Relaxed structures: Cu2HgSnSSe3

A uniaxial stress strained Cu2HgSnSSe3 along [001]. Positive strain is tensile. Indices refer to the conventional cell of the ordered crystal (Cm). On the tetragonal axes of the simpler crystal in which S and Se aren't told apart, [001] is of the type <111>. The atoms and the rest of the lattice relaxed, so that the only stress is the imposed one.

Cu2HgSnSSe3 (Cm), relaxed in vdW-DF-cx (SIESTA):
{"group": "Cm", "cell": {"a": 8.27, "b": 8.296, "c": 7.02, "beta": 125.8}, "sites": [["Cu", "4b", 0.4991, 0.2668, 0.9969], ["Hg", "2a", 0.0139, 0.5, 0.5222], ["S", "2a", 0.4009, 0.5, 0.7903], ["Se", "2a", 0.3918, 0, 0.8033], ["Se", "4b", 0.3628, 0.2537, 0.2266], ["Sn", "2a", 0.0006, 0, 0.5139]]}

Cu2HgSnSSe3 (Cm), -0.5% uniaxial strain along [001], relaxed in r2SCAN (VASP):
{"group": "Cm", "cell": {"a": 8.196, "b": 8.224, "c": 6.945, "beta": 125.58}, "sites": [["Cu", "4b", 0.0004, 0.2355, 0.9992], ["Hg", "2a", 0.0113, 0.5, 0.5173], ["S", "2a", 0.4027, 0.5, 0.7894], ["Se", "2a", 0.3891, 0, 0.8011], ["Se", "4b", 0.3626, 0.2573, 0.2275], ["Sn", "2a", 0.0022, 0, 0.5156]]}

Cu2HgSnSSe3 (Cm), -0.5% uniaxial strain along [001], relaxed in PBEsol (VASP):
{"group": "Cm", "cell": {"a": 8.132, "b": 8.156, "c": 6.903, "beta": 125.49}, "sites": [["Cu", "4b", 0.0005, 0.2359, 0.9993], ["Hg", "2a", 0.0123, 0.5, 0.5184], ["S", "2a", 0.4017, 0.5, 0.7921], ["Se", "2a", 0.3924, 0, 0.8042], ["Se", "4b", 0.361, 0.255, 0.2242], ["Sn", "2a", 0.0017, 0, 0.5151]]}

Cu2HgSnSSe3 (Cm), -0.5% uniaxial strain along [001], relaxed in vdW-DF-cx (SIESTA):
{"group": "Cm", "cell": {"a": 8.277, "b": 8.312, "c": 6.986, "beta": 125.75}, "sites": [["Cu", "4b", 0.4984, 0.2664, 0.9967], ["Hg", "2a", 0.0159, 0.5, 0.5222], ["S", "2a", 0.4017, 0.5, 0.7912], ["Se", "2a", 0.392, 0, 0.8032], ["Se", "4b", 0.3616, 0.2537, 0.2265], ["Sn", "2a", 0.0014, 0, 0.5138]]}

Cu2HgSnSSe3 (Cm), -1% uniaxial strain along [001], relaxed in r2SCAN (VASP):
{"group": "Cm", "cell": {"a": 8.204, "b": 8.24, "c": 6.91, "beta": 125.55}, "sites": [["Cu", "4b", 0.4999, 0.2643, 0.999], ["Hg", "2a", 0.013, 0.5, 0.5171], ["S", "2a", 0.4032, 0.5, 0.7902], ["Se", "2a", 0.3892, 0, 0.801], ["Se", "4b", 0.3615, 0.2573, 0.2274], ["Sn", "2a", 0.0029, 0, 0.5156]]}

Cu2HgSnSSe3 (Cm), -1% uniaxial strain along [001], relaxed in PBEsol (VASP):
{"group": "Cm", "cell": {"a": 8.138, "b": 8.173, "c": 6.868, "beta": 125.45}, "sites": [["Cu", "4b", 0.0004, 0.2361, 0.9991], ["Hg", "2a", 0.0134, 0.5, 0.5183], ["S", "2a", 0.4019, 0.5, 0.7928], ["Se", "2a", 0.3923, 0, 0.8044], ["Se", "4b", 0.3602, 0.255, 0.2241], ["Sn", "2a", 0.0022, 0, 0.515]]}

Cu2HgSnSSe3 (Cm), -1% uniaxial strain along [001], relaxed in vdW-DF-cx (SIESTA):
{"group": "Cm", "cell": {"a": 8.284, "b": 8.329, "c": 6.951, "beta": 125.71}, "sites": [["Cu", "4b", 0.4981, 0.2662, 0.9964], ["Hg", "2a", 0.0174, 0.5, 0.5223], ["S", "2a", 0.4022, 0.5, 0.792], ["Se", "2a", 0.3919, 0, 0.8033], ["Se", "4b", 0.3607, 0.2536, 0.2264], ["Sn", "2a", 0.002, 0, 0.5136]]}

Cu2HgSnSSe3 (Cm), -1.5% uniaxial strain along [001], relaxed in r2SCAN (VASP):
{"group": "Cm", "cell": {"a": 8.211, "b": 8.257, "c": 6.875, "beta": 125.51}, "sites": [["Cu", "4b", 0.4996, 0.2641, 0.9989], ["Hg", "2a", 0.0144, 0.5, 0.517], ["S", "2a", 0.4036, 0.5, 0.7909], ["Se", "2a", 0.3891, 0, 0.801], ["Se", "4b", 0.3606, 0.2573, 0.2273], ["Sn", "2a", 0.0035, 0, 0.5155]]}

Cu2HgSnSSe3 (Cm), -1.5% uniaxial strain along [001], relaxed in PBEsol (VASP):
{"group": "Cm", "cell": {"a": 8.144, "b": 8.191, "c": 6.833, "beta": 125.41}, "sites": [["Cu", "4b", 0.0002, 0.2363, 0.9989], ["Hg", "2a", 0.0145, 0.5, 0.5181], ["S", "2a", 0.4022, 0.5, 0.7934], ["Se", "2a", 0.3923, 0, 0.8046], ["Se", "4b", 0.3595, 0.2549, 0.224], ["Sn", "2a", 0.0027, 0, 0.5149]]}

Cu2HgSnSSe3 (Cm), -1.5% uniaxial strain along [001], relaxed in vdW-DF-cx (SIESTA):
{"group": "Cm", "cell": {"a": 8.292, "b": 8.345, "c": 6.916, "beta": 125.65}, "sites": [["Cu", "4b", 0.4973, 0.2658, 0.9962], ["Hg", "2a", 0.0196, 0.5, 0.5224], ["S", "2a", 0.4031, 0.5, 0.793], ["Se", "2a", 0.392, 0, 0.803], ["Se", "4b", 0.3595, 0.2536, 0.2263], ["Sn", "2a", 0.0028, 0, 0.5134]]}

Cu2HgSnSSe3 (Cm), -1.5% uniaxial strain along [001], other dimensions held, relaxed in r2SCAN (VASP):
{"group": "Cm", "cell": {"a": 8.15, "b": 8.207, "c": 6.875, "beta": 125.22}, "sites": [["Cu", "4b", 0.4994, 0.264, 0.9987], ["Hg", "2a", 0.0146, 0.5, 0.5171], ["S", "2a", 0.4033, 0.5, 0.7909], ["Se", "2a", 0.3894, 0, 0.8011], ["Se", "4b", 0.3607, 0.257, 0.2276], ["Sn", "2a", 0.0034, 0, 0.5152]]}

Cu2HgSnSSe3 (Cm), -1.5% uniaxial strain along [001], other dimensions held, relaxed in PBEsol (VASP):
{"group": "Cm", "cell": {"a": 8.085, "b": 8.139, "c": 6.833, "beta": 125.12}, "sites": [["Cu", "4b", 0.0001, 0.2362, 0.9987], ["Hg", "2a", 0.0147, 0.5, 0.5183], ["S", "2a", 0.402, 0.5, 0.7932], ["Se", "2a", 0.3924, 0, 0.8045], ["Se", "4b", 0.3596, 0.2547, 0.2243], ["Sn", "2a", 0.0027, 0, 0.5147]]}

Cu2HgSnSSe3 (Cm), -1.5% uniaxial strain along [001], other dimensions held, relaxed in vdW-DF-cx (SIESTA):
{"group": "Cm", "cell": {"a": 8.229, "b": 8.295, "c": 6.916, "beta": 125.4}, "sites": [["Cu", "4b", 0.4973, 0.2658, 0.9961], ["Hg", "2a", 0.0193, 0.5, 0.5223], ["S", "2a", 0.4029, 0.5, 0.7928], ["Se", "2a", 0.3923, 0, 0.8032], ["Se", "4b", 0.3597, 0.2534, 0.2266], ["Sn", "2a", 0.0026, 0, 0.5132]]}
